Relaxed structures: Y2Pt2Sn

Films of Y2Pt2Sn with (100) faces were cut to different thicknesses. Each has the bulk's composition, and bare surfaces. Indices refer to the conventional cell of the ordered crystal (P4/mbm). The in-plane lattice was held at the bulk's, and all atoms relaxed.

Y2Pt2Sn (P4/mbm), relaxed in r2SCAN:
{"group": "P4/mbm", "cell": {"a": 7.733, "c": 3.668}, "sites": [["Pt", "4h", 0.1292, 0.3708, 0.5], ["Sn", "2b", 0, 0, 0.5], ["Y", "4g", 0.1705, 0.6705, 0]]}

Y2Pt2Sn (P4/mbm), relaxed in PBEsol:
{"group": "P4/mbm", "cell": {"a": 7.657, "c": 3.64}, "sites": [["Pt", "4h", 0.1294, 0.3706, 0.5], ["Sn", "2b", 0, 0, 0.5], ["Y", "4g", 0.1703, 0.6703, 0]]}

Y2Pt2Sn (P4/mbm), relaxed in r2SCAN+SOC:
{"group": "P4/mbm", "cell": {"a": 7.724, "c": 3.669}, "sites": [["Pt", "4h", 0.1288, 0.3712, 0.5], ["Sn", "2b", 0, 0, 0.5], ["Y", "4g", 0.1707, 0.6707, 0]]}

The (100) surface of Y2Pt2Sn (P4/mbm), 3.8 Å film, relaxed in r2SCAN:
5
Lattice="7.7327 0 0 0 3.6683 0 0 0 15.6099" pbc="T T F"
Y 5.13 0 6.736
Pt 2.672 1.834 6.875
Sn 0 1.834 7.805
Pt 5.061 1.834 8.734
Y 2.602 0 8.873

The (100) surface of Y2Pt2Sn (P4/mbm), 3.8 Å film, relaxed in PBEsol:
5
Lattice="7.6573 0 0 0 3.6394 0 0 0 15.6099" pbc="T T F"
Y 5.029 0 6.68
Pt 2.628 1.82 6.942
Sn 0 1.82 7.805
Pt 5.029 1.82 8.668
Y 2.628 0 8.93

The (100) surface of Y2Pt2Sn (P4/mbm), 3.8 Å film, relaxed in r2SCAN+SOC:
5
Lattice="7.7243 0 0 0 3.6689 0 0 0 15.6099" pbc="T T F"
Y 5.085 0 6.687
Pt 2.651 1.834 6.927
Sn 0 1.834 7.805
Pt 5.073 1.834 8.683
Y 2.64 0 8.923

The (100) surface of Y2Pt2Sn (P4/mbm), 7.6 Å film, relaxed in r2SCAN:
10
Lattice="7.7327 0 0 0 3.6683 0 0 0 19.4218" pbc="T T F"
Y 5.163 0 6.697
Pt 2.886 1.834 6.808
Sn 0.015 1.834 7.706
Pt 4.874 1.834 8.852
Y 2.527 0 9.003
Y 6.393 0 10.419
Pt 1.008 1.834 10.57
Sn 3.881 1.834 11.716
Pt 6.753 1.834 12.613
Y 1.296 0 12.724

The (100) surface of Y2Pt2Sn (P4/mbm), 7.6 Å film, relaxed in PBEsol:
10
Lattice="7.6573 0 0 0 3.6394 0 0 0 19.4218" pbc="T T F"
Y 5.093 0 6.691
Pt 2.817 1.82 6.865
Sn 0.033 1.82 7.728
Pt 4.843 1.82 8.819
Y 2.529 0 9.044
Y 6.357 0 10.378
Pt 1.015 1.82 10.603
Sn 3.862 1.82 11.694
Pt 6.646 1.82 12.557
Y 1.264 0 12.731

The (100) surface of Y2Pt2Sn (P4/mbm), 7.6 Å film, relaxed in r2SCAN+SOC:
10
Lattice="7.7243 0 0 0 3.6689 0 0 0 19.4218" pbc="T T F"
Y 5.144 0 6.688
Pt 2.86 1.834 6.832
Sn 0.033 1.834 7.704
Pt 4.872 1.834 8.83
Y 2.54 0 9.031
Y 6.402 0 10.391
Pt 1.01 1.834 10.592
Sn 3.895 1.834 11.718
Pt 6.722 1.834 12.59
Y 1.282 0 12.734

The (100) surface of Y2Pt2Sn (P4/mbm), 11.4 Å film, relaxed in r2SCAN:
15
Lattice="7.7327 0 0 0 3.6683 0 0 0 23.2336" pbc="T T F"
Y 5.126 0 6.684
Pt 2.836 1.834 6.817
Sn 0.004 1.834 7.71
Pt 4.86 1.834 8.797
Y 2.51 0 9.025
Y 6.395 0 10.356
Pt 0.954 1.834 10.551
Sn 3.866 1.834 11.617
Pt 6.779 1.834 12.683
Y 1.338 0 12.878
Y 5.222 0 14.209
Pt 2.873 1.834 14.437
Sn 7.729 1.834 15.523
Pt 4.897 1.834 16.416
Y 2.607 0 16.55

The (100) surface of Y2Pt2Sn (P4/mbm), 11.4 Å film, relaxed in PBEsol:
15
Lattice="7.6573 0 0 0 3.6394 0 0 0 23.2336" pbc="T T F"
Y 5.047 0 6.696
Pt 2.77 1.82 6.878
Sn 0.001 1.82 7.764
Pt 4.826 1.82 8.789
Y 2.503 0 9.067
Y 6.33 0 10.362
Pt 0.947 1.82 10.569
Sn 3.829 1.82 11.617
Pt 6.71 1.82 12.665
Y 1.327 0 12.871
Y 5.154 0 14.166
Pt 2.832 1.82 14.445
Sn 7.656 1.82 15.47
Pt 4.888 1.82 16.355
Y 2.61 0 16.538

The (100) surface of Y2Pt2Sn (P4/mbm), 11.4 Å film, relaxed in r2SCAN+SOC:
15
Lattice="7.7243 0 0 0 3.6689 0 0 0 23.2336" pbc="T T F"
Y 5.106 0 6.676
Pt 2.817 1.834 6.831
Sn 0.012 1.834 7.727
Pt 4.858 1.834 8.779
Y 2.519 0 9.041
Y 6.387 0 10.353
Pt 0.949 1.834 10.557
Sn 3.862 1.834 11.617
Pt 6.775 1.834 12.677
Y 1.338 0 12.88
Y 5.205 0 14.193
Pt 2.867 1.834 14.454
Sn 7.713 1.834 15.506
Pt 4.907 1.834 16.403
Y 2.619 0 16.558
